Relaxed structures: SrCuO2

In SrCuO2, one Cu atom in 8 was replaced by Ge or Sn. All runs used one cell of 32 atoms, in which the atoms and the lattice relaxed.

Ge substituting for Cu in SrCuO2 (P4/mmm), 1 in 8, relaxed in r2SCAN:
{"group": "I4/mmm", "cell": {"a": 7.886, "c": 13.697}, "sites": [["Cu", "2b", 0, 0, 0.5], ["Cu", "4c", 0, 0.5, 0], ["Cu", "4d", 0, 0.5, 0.25], ["Cu", "4e", 0, 0, 0.2422], ["Ge", "2a", 0, 0, 0], ["O", "8i", 0, 0.2343, 0], ["O", "8j", 0, 0.2522, 0.5], ["O", "16n", 0, 0.2501, 0.2463], ["Sr", "16m", 0.2442, 0.2442, 0.3719]]}

Ge substituting for Cu in SrCuO2 (P4/mmm), 1 in 8, relaxed in PBEsol:
{"group": "I4/mmm", "cell": {"a": 7.837, "c": 13.606}, "sites": [["Cu", "2a", 0, 0, 0], ["Cu", "4c", 0, 0.5, 0], ["Cu", "4d", 0, 0.5, 0.25], ["Cu", "4e", 0, 0, 0.2589], ["Ge", "2b", 0, 0, 0.5], ["O", "8i", 0, 0.2516, 0], ["O", "8j", 0, 0.2383, 0.5], ["O", "16n", 0, 0.2501, 0.2539], ["Sr", "16m", 0.244, 0.244, 0.1281]]}

Ge substituting for Cu in SrCuO2 (P4/mmm), 1 in 8, relaxed in r2SCAN+SOC:
{"group": "I4/mmm", "cell": {"a": 7.885, "c": 13.696}, "sites": [["Cu", "2a", 0, 0, 0], ["Cu", "4c", 0, 0.5, 0], ["Cu", "4d", 0, 0.5, 0.25], ["Cu", "4e", 0, 0, 0.2579], ["Ge", "2b", 0, 0, 0.5], ["O", "8i", 0, 0.2521, 0], ["O", "8j", 0, 0.2344, 0.5], ["O", "16n", 0, 0.2501, 0.2537], ["Sr", "16m", 0.2442, 0.2442, 0.1282]]}

Ge substituting for Cu in SrCuO2 (P4/mmm), 1 in 8, relaxed in HSE06:
{"group": "I4/mmm", "cell": {"a": 7.916, "c": 13.671}, "sites": [["Cu", "2a", 0, 0, 0], ["Cu", "4c", 0, 0.5, 0], ["Cu", "4d", 0, 0.5, 0.25], ["Cu", "4e", 0, 0, 0.2568], ["Ge", "2b", 0, 0, 0.5], ["O", "8i", 0, 0.2472, 0], ["O", "8j", 0, 0.23, 0.5], ["O", "16n", 0, 0.2502, 0.2535], ["Sr", "16m", 0.2442, 0.2442, 0.1285]]}

Sn substituting for Cu in SrCuO2 (P4/mmm), 1 in 8, relaxed in r2SCAN:
{"group": "I4/mmm", "cell": {"a": 7.952, "c": 13.661}, "sites": [["Cu", "2a", 0, 0, 0], ["Cu", "4c", 0, 0.5, 0], ["Cu", "4d", 0, 0.5, 0.25], ["Cu", "4e", 0, 0, 0.2636], ["O", "8i", 0, 0.247, 0], ["O", "8j", 0, 0.2557, 0.5], ["O", "16n", 0, 0.2507, 0.2554], ["Sn", "2b", 0, 0, 0.5], ["Sr", "16m", 0.2406, 0.2406, 0.1286]]}

Sn substituting for Cu in SrCuO2 (P4/mmm), 1 in 8, relaxed in PBEsol:
{"group": "I4/mmm", "cell": {"a": 7.908, "c": 13.566}, "sites": [["Cu", "2b", 0, 0, 0.5], ["Cu", "4c", 0, 0.5, 0], ["Cu", "4d", 0, 0.5, 0.25], ["Cu", "4e", 0, 0, 0.2361], ["O", "8i", 0, 0.2581, 0], ["O", "8j", 0, 0.2469, 0.5], ["O", "16n", 0, 0.2505, 0.2447], ["Sn", "2a", 0, 0, 0], ["Sr", "16m", 0.2405, 0.2405, 0.3714]]}

Sn substituting for Cu in SrCuO2 (P4/mmm), 1 in 8, relaxed in r2SCAN+SOC:
{"group": "I4/mmm", "cell": {"a": 7.95, "c": 13.66}, "sites": [["Cu", "2a", 0, 0, 0], ["Cu", "4c", 0, 0.5, 0], ["Cu", "4d", 0, 0.5, 0.25], ["Cu", "4e", 0, 0, 0.2637], ["O", "8i", 0, 0.2471, 0], ["O", "8j", 0, 0.2556, 0.5], ["O", "16n", 0, 0.2507, 0.2553], ["Sn", "2b", 0, 0, 0.5], ["Sr", "16m", 0.2406, 0.2406, 0.1286]]}

Sn substituting for Cu in SrCuO2 (P4/mmm), 1 in 8, relaxed in HSE06:
{"group": "I4/mmm", "cell": {"a": 7.982, "c": 13.634}, "sites": [["Cu", "2a", 0, 0, 0], ["Cu", "4c", 0, 0.5, 0], ["Cu", "4d", 0, 0.5, 0.25], ["Cu", "4e", 0, 0, 0.2624], ["O", "8i", 0, 0.2402, 0], ["O", "8j", 0, 0.2507, 0.5], ["O", "16n", 0, 0.2521, 0.2554], ["Sn", "2b", 0, 0, 0.5], ["Sr", "16m", 0.2402, 0.2402, 0.1291]]}
